Relaxed structures: La4PdAg3

In La4PdAg3, one Ag atom in 12 (14-fold site) was replaced by Li, Pt or Au. All runs used one cell of 32 atoms, in which the atoms and the lattice relaxed.

Li substituting for Ag (14-fold site) in La4PdAg3 (P4/mmm), 1 in 12, relaxed in r2SCAN:
{"group": "I4mm", "cell": {"a": 7.541, "c": 30.398}, "sites": [["Ag", "2a", 0, 0, 0.0048], ["Ag", "2a", 0, 0, 0.1219], ["Ag", "2a", 0, 0, 0.4946], ["Ag", "2a", 0, 0, 0.6323], ["Ag", "2a", 0, 0, 0.8738], ["Ag", "4b", 0, 0.5, 0.0005], ["Ag", "4b", 0, 0.5, 0.1271], ["Ag", "4b", 0, 0.5, 0.3735], ["La", "8c", 0.2445, 0.2445, 0.8067], ["La", "8c", 0.2446, 0.2446, 0.5641], ["La", "8c", 0.2448, 0.2448, 0.9371], ["La", "8c", 0.2453, 0.2453, 0.192], ["Li", "2a", 0, 0, 0.37], ["Pd", "2a", 0, 0, 0.2647], ["Pd", "2a", 0, 0, 0.7407], ["Pd", "4b", 0, 0.5, 0.2476]]}

Li substituting for Ag (14-fold site) in La4PdAg3 (P4/mmm), 1 in 12, relaxed in PBEsol:
{"group": "I4mm", "cell": {"a": 7.417, "c": 29.864}, "sites": [["Ag", "2a", 0, 0, 0.0086], ["Ag", "2a", 0, 0, 0.1193], ["Ag", "2a", 0, 0, 0.4914], ["Ag", "2a", 0, 0, 0.6348], ["Ag", "2a", 0, 0, 0.872], ["Ag", "4b", 0, 0.5, 0.0007], ["Ag", "4b", 0, 0.5, 0.1273], ["Ag", "4b", 0, 0.5, 0.3732], ["La", "8c", 0.2398, 0.2398, 0.5642], ["La", "8c", 0.24, 0.24, 0.9373], ["La", "8c", 0.2421, 0.2421, 0.1923], ["La", "8c", 0.2433, 0.2433, 0.8062], ["Li", "2a", 0, 0, 0.3723], ["Pd", "2a", 0, 0, 0.2627], ["Pd", "2a", 0, 0, 0.74], ["Pd", "4b", 0, 0.5, 0.2482]]}

Pt substituting for Ag (14-fold site) in La4PdAg3 (P4/mmm), 1 in 12, relaxed in r2SCAN:
{"group": "I4mm", "cell": {"a": 7.518, "c": 30.169}, "sites": [["Ag", "2a", 0, 0, 0.1336], ["Ag", "2a", 0, 0, 0.5072], ["Ag", "2a", 0, 0, 0.6202], ["Ag", "2a", 0, 0, 0.872], ["Ag", "2a", 0, 0, 0.9939], ["Ag", "4b", 0, 0.5, 0.1268], ["Ag", "4b", 0, 0.5, 0.3726], ["Ag", "4b", 0, 0.5, 0.4991], ["La", "8c", 0.2405, 0.2405, 0.4341], ["La", "8c", 0.2413, 0.2413, 0.3096], ["La", "8c", 0.2428, 0.2428, 0.0633], ["La", "8c", 0.2437, 0.2437, 0.6929], ["Pd", "2a", 0, 0, 0.2371], ["Pd", "2a", 0, 0, 0.7595], ["Pd", "4b", 0, 0.5, 0.2521], ["Pt", "2a", 0, 0, 0.3754]]}

Pt substituting for Ag (14-fold site) in La4PdAg3 (P4/mmm), 1 in 12, relaxed in PBEsol:
{"group": "I4mm", "cell": {"a": 7.398, "c": 29.645}, "sites": [["Ag", "2a", 0, 0, 0.1354], ["Ag", "2a", 0, 0, 0.5098], ["Ag", "2a", 0, 0, 0.6182], ["Ag", "2a", 0, 0, 0.8742], ["Ag", "2a", 0, 0, 0.9907], ["Ag", "4b", 0, 0.5, 0.1272], ["Ag", "4b", 0, 0.5, 0.3731], ["Ag", "4b", 0, 0.5, 0.4992], ["La", "8c", 0.2373, 0.2373, 0.4343], ["La", "8c", 0.2388, 0.2388, 0.0634], ["La", "8c", 0.2411, 0.2411, 0.3094], ["La", "8c", 0.2412, 0.2412, 0.6931], ["Pd", "2a", 0, 0, 0.2383], ["Pd", "2a", 0, 0, 0.76], ["Pd", "4b", 0, 0.5, 0.2508], ["Pt", "2a", 0, 0, 0.3726]]}

Au substituting for Ag (14-fold site) in La4PdAg3 (P4/mmm), 1 in 12, relaxed in r2SCAN:
{"group": "I4mm", "cell": {"a": 7.527, "c": 30.351}, "sites": [["Ag", "2a", 0, 0, 0.1319], ["Ag", "2a", 0, 0, 0.5036], ["Ag", "2a", 0, 0, 0.6226], ["Ag", "2a", 0, 0, 0.8711], ["Ag", "2a", 0, 0, 0.9973], ["Ag", "4b", 0, 0.5, 0.1268], ["Ag", "4b", 0, 0.5, 0.3728], ["Ag", "4b", 0, 0.5, 0.4998], ["Au", "2a", 0, 0, 0.3751], ["La", "8c", 0.2453, 0.2453, 0.3082], ["La", "8c", 0.2456, 0.2456, 0.6926], ["La", "8c", 0.246, 0.246, 0.0637], ["La", "8c", 0.2472, 0.2472, 0.4354], ["Pd", "2a", 0, 0, 0.239], ["Pd", "2a", 0, 0, 0.7579], ["Pd", "4b", 0, 0.5, 0.2514]]}

Au substituting for Ag (14-fold site) in La4PdAg3 (P4/mmm), 1 in 12, relaxed in PBEsol:
{"group": "I4mm", "cell": {"a": 7.416, "c": 29.774}, "sites": [["Ag", "2a", 0, 0, 0.1336], ["Ag", "2a", 0, 0, 0.5062], ["Ag", "2a", 0, 0, 0.6207], ["Ag", "2a", 0, 0, 0.8723], ["Ag", "2a", 0, 0, 0.9951], ["Ag", "4b", 0, 0.5, 0.1272], ["Ag", "4b", 0, 0.5, 0.3728], ["Ag", "4b", 0, 0.5, 0.4999], ["Au", "2a", 0, 0, 0.3735], ["La", "8c", 0.2428, 0.2428, 0.0639], ["La", "8c", 0.2435, 0.2435, 0.6928], ["La", "8c", 0.2447, 0.2447, 0.4355], ["La", "8c", 0.2451, 0.2451, 0.3078], ["Pd", "2a", 0, 0, 0.24], ["Pd", "2a", 0, 0, 0.7582], ["Pd", "4b", 0, 0.5, 0.2505]]}
